K3Ag3Bi2 (R-3m)

This crystal was derived from K3Ag3As2 (R-3m) by replacing As by Bi.

We optimised the atoms and lattice with plane-wave r2SCAN in our DFT code, keeping the symmetry. We then ran the hybrid HSE06 (our DFT code) and the hybrid DD-r2SCANH+SOC (our DFT code) on the result. For comparison we relaxed it with PBEsol (our DFT code).

Computing times, on virtual CPUs of a shared AMD EPYC server
Method | k-points | One run
r2SCAN (our DFT code) | 6×6×6 | 63 s on 1 CPU
PBEsol (our DFT code) | 6×6×6 | 41 s on 1 CPU
r2SCAN-L (VASP) | 6×6×6 | not given
r2SCAN+D3(BJ) (our DFT code) | 6×6×6 | 50 s on 1 CPU
HSE06 (our DFT code) | 3×3×3 | 55 s on 1 CPU
DD-r2SCANH+SOC (our DFT code) | 3×3×3 | 2 min on 6 CPUs
One run is the wall time to compute the 8-atom cell from scratch, at fixed geometry with those k-points, plus any analysis of its bands, orbitals and charges, which differs between methods. One run of DD-r2SCANH+SOC (our DFT code) leaves out the run for its permittivity. Semilocal runs correct the energies, forces and stresses of HSE06 (our DFT code) for a coarse k-mesh, and a single run's time leaves them out.

DD-r2SCANH is a dielectric-dependent global hybrid on r2SCAN, whose share of exact exchange is 1/ε∞. By the cell's electronic permittivity in r2SCAN, 1/ε∞ is 11.0%. The HSE06 k-mesh is coarse, which can put its gap about 0.05 eV off.

Property | Method and value
Band gap (eV) | r2SCAN gives 1.33, HSE06 gives 1.52, PBEsol gives 0.97, DD-r2SCANH+SOC gives 1.46
Formation energy (eV/atom) | r2SCAN gives −0.339, PBEsol gives −0.239
Volume per atom (Å³) | r2SCAN gives 32.10, PBEsol gives 30.84
Mean static permittivity | r2SCAN gives 14.0
Bulk modulus (GPa) | PBEsol gives 20
Harmonic-mean electron mass (m_e) | r2SCAN gives 0.251, HSE06 gives 0.253, PBEsol gives 0.204
Harmonic-mean hole mass (m_e) | HSE06 gives 0.55
Long-wavelength refractive index | r2SCAN gives 3.01
Shear modulus (GPa) | PBEsol gives 11
Debye temperature from elasticity (K) | PBEsol gives 143
Highest TO phonon at Γ (cm⁻¹) | r2SCAN gives 174, PBEsol gives 179

At 0 K, r2SCAN finds no imaginary vibration at the zone centre.

The crystal is trigonal, R-3m (No. 166, hexagonal axes), with a = 6.196 Å, c = 23.176 Å. Its sites are K 3a (0, 0, 0), 6c (0, 0, 0.4156); Bi 6c (0, 0, 0.2602); Ag 9d (0, 1/2, 1/2).